Relaxed structures: SrI2

In SrI2, one I atom in 16 (site 2 of 2) was replaced by Se or Br. All runs used one cell of 24 atoms, in which the atoms and the lattice relaxed.

SrI2 (R-3m), relaxed in rVV10 (our DFT code):
{"group": "R-3m", "cell": {"a": 4.763, "c": 41.204}, "sites": [["I", "6c", 0, 0, 0.2058], ["I", "6c", 0, 0, 0.3723], ["Sr", "6c", 0, 0, 0.0833]]}

SrI2 (R-3m), relaxed in optB88-vdW (CP2K):
{"group": "R-3m", "cell": {"a": 4.746, "c": 42.079}, "sites": [["I", "6c", 0, 0, 0.2068], ["I", "6c", 0, 0, 0.3731], ["Sr", "6c", 0, 0, 0.0832]]}

Se substituting for I (site 2 of 2) in SrI2 (R-3m), 1 in 16, spin-polarized, relaxed in HSE06+D3 (VASP):
{"group": "R3m", "cell": {"a": 9.626, "c": 42.246}, "sites": [["I", "3a", 0, 0, 0.1248], ["I", "3a", 0, 0, 0.2906], ["I", "3a", 0, 0, 0.7078], ["I", "9b", 0.1686, 0.3372, 0.624], ["I", "9b", 0.1687, 0.3374, 0.2067], ["I", "9b", 0.1691, 0.3382, 0.0422], ["I", "9b", 0.1697, 0.3394, 0.4594], ["Se", "3a", 0, 0, 0.8845], ["Sr", "3a", 0, 0, 0.4191], ["Sr", "3a", 0, 0, 0.5834], ["Sr", "9b", 0.0003, 0.5001, 0.4164], ["Sr", "9b", 0.1681, 0.3362, 0.9146]]}

Se substituting for I (site 2 of 2) in SrI2 (R-3m), 1 in 16, spin-polarized, relaxed in rVV10 (our DFT code):
{"group": "R3m", "cell": {"a": 9.59, "c": 40.033}, "sites": [["I", "3a", 0, 0, 0.1268], ["I", "3a", 0, 0, 0.2911], ["I", "3a", 0, 0, 0.7028], ["I", "9b", 0.1741, 0.3482, 0.6275], ["I", "9b", 0.1742, 0.3484, 0.2044], ["I", "9b", 0.1761, 0.3522, 0.0404], ["I", "9b", 0.1774, 0.3548, 0.463], ["Se", "3a", 0, 0, 0.8788], ["Sr", "3a", 0, 0, 0.425], ["Sr", "3a", 0, 0, 0.5878], ["Sr", "9b", 0.0008, 0.5004, 0.5792], ["Sr", "9b", 0.1667, 0.3333, 0.748]]}

Se substituting for I (site 2 of 2) in SrI2 (R-3m), 1 in 16, spin-polarized, relaxed in r2SCAN+D3(BJ) (our DFT code):
{"group": "R3m", "cell": {"a": 9.567, "c": 41.255}, "sites": [["I", "3a", 0, 0, 0.2086], ["I", "3a", 0, 0, 0.3743], ["I", "3a", 0, 0, 0.7943], ["I", "9b", 0.0078, 0.5039, 0.6277], ["I", "9b", 0.0078, 0.5039, 0.2077], ["I", "9b", 0.0091, 0.5045, 0.7923], ["I", "9b", 0.0108, 0.5054, 0.3725], ["Se", "3a", 0, 0, 0.6176], ["Sr", "3a", 0, 0, 0.0794], ["Sr", "3a", 0, 0, 0.9151], ["Sr", "9b", 0.0019, 0.5009, 0.9193], ["Sr", "9b", 0.1668, 0.3337, 0.4176]]}

Br substituting for I (site 2 of 2) in SrI2 (R-3m), 1 in 16, relaxed in HSE06+D3 (VASP) (doubtful: two programs disagree under rVV10):
{"group": "R3m", "cell": {"a": 9.571, "c": 42.419}, "sites": [["Br", "3a", 0, 0, 0.6188], ["I", "3a", 0, 0, 0.2102], ["I", "3a", 0, 0, 0.3748], ["I", "3a", 0, 0, 0.7922], ["I", "9b", 0.0006, 0.5003, 0.2084], ["I", "9b", 0.0022, 0.5011, 0.6261], ["I", "9b", 0.003, 0.5015, 0.7916], ["I", "9b", 0.0035, 0.5018, 0.3741], ["Sr", "3a", 0, 0, 0.0819], ["Sr", "3a", 0, 0, 0.9166], ["Sr", "9b", 0.1668, 0.3336, 0.4168], ["Sr", "9b", 0.169, 0.338, 0.2514]]}

Br substituting for I (site 2 of 2) in SrI2 (R-3m), 1 in 16, relaxed in rVV10 (our DFT code) (doubtful: two programs disagree under rVV10):
{"group": "R3m", "cell": {"a": 9.499, "c": 41.021}, "sites": [["Br", "3a", 0, 0, 0.378], ["I", "3a", 0, 0, 0.2049], ["I", "3a", 0, 0, 0.6275], ["I", "3a", 0, 0, 0.792], ["I", "9b", 0.1683, 0.3366, 0.1275], ["I", "9b", 0.1687, 0.3374, 0.7048], ["I", "9b", 0.1697, 0.3394, 0.5393], ["I", "9b", 0.1703, 0.3406, 0.9621], ["Sr", "3a", 0, 0, 0.0842], ["Sr", "3a", 0, 0, 0.9194], ["Sr", "9b", 0.0002, 0.5001, 0.9162], ["Sr", "9b", 0.005, 0.5025, 0.0815]]}

Br substituting for I (site 2 of 2) in SrI2 (R-3m), 1 in 16, relaxed in r2SCAN+D3(BJ) (our DFT code) (doubtful: two programs disagree under rVV10):
{"group": "R3m", "cell": {"a": 9.505, "c": 41.767}, "sites": [["Br", "3a", 0, 0, 0.1199], ["I", "3a", 0, 0, 0.2936], ["I", "3a", 0, 0, 0.7092], ["I", "3a", 0, 0, 0.874], ["I", "9b", 0.002, 0.501, 0.7072], ["I", "9b", 0.0032, 0.5016, 0.127], ["I", "9b", 0.0044, 0.5022, 0.2928], ["I", "9b", 0.0051, 0.5026, 0.873], ["Sr", "3a", 0, 0, 0.416], ["Sr", "3a", 0, 0, 0.5815], ["Sr", "9b", 0.1668, 0.3336, 0.9171], ["Sr", "9b", 0.1691, 0.3382, 0.7515]]}

Br substituting for I (site 2 of 2) in SrI2 (R-3m), 1 in 16, relaxed in optB88-vdW (CP2K):
{"group": "R3m", "cell": {"a": 9.472, "c": 41.823}, "sites": [["Br", "3a", 0, 0, 0.1215], ["I", "3a", 0, 0, 0.2939], ["I", "3a", 0, 0, 0.7085], ["I", "3a", 0, 0, 0.8731], ["I", "9b", 0.0025, 0.5012, 0.7071], ["I", "9b", 0.003, 0.5015, 0.1278], ["I", "9b", 0.0042, 0.5021, 0.293], ["I", "9b", 0.0052, 0.5026, 0.8722], ["Sr", "3a", 0, 0, 0.4164], ["Sr", "3a", 0, 0, 0.5812], ["Sr", "9b", 0.1669, 0.3337, 0.9168], ["Sr", "9b", 0.1684, 0.3368, 0.7517]]}
